Relaxed structures: Al4C2Ge

In Al4C2Ge, every Al atom was replaced by In or Au. Each began in the structure of Al4C2Ge, and the atoms and the lattice relaxed within its symmetry.

Al4C2Ge (R3m), unstable to distortion according to a learned potential, relaxed in rev-vdW-DF2 (Quantum ESPRESSO):
{"group": "R3m", "cell": {"a": 3.221, "c": 34.206}, "sites": [["Al", "3a", 0, 0, 0.1101], ["Al", "3a", 0, 0, 0.3173], ["Al", "3a", 0, 0, 0.7101], ["Al", "3a", 0, 0, 0.8378], ["C", "3a", 0, 0, 0.0147], ["C", "3a", 0, 0, 0.7674], ["Ge", "3a", 0, 0, 0.2425]]}

In4C2Ge (R3m), unstable to distortion according to a learned potential, relaxed in rev-vdW-DF2 (Quantum ESPRESSO):
{"group": "R3m", "cell": {"a": 3.579, "c": 39.287}, "sites": [["C", "3a", 0, 0, 0.2369], ["C", "3a", 0, 0, 0.9901], ["Ge", "3a", 0, 0, 0.757], ["In", "3a", 0, 0, 0.1461], ["In", "3a", 0, 0, 0.2931], ["In", "3a", 0, 0, 0.6882], ["In", "3a", 0, 0, 0.8886]]}
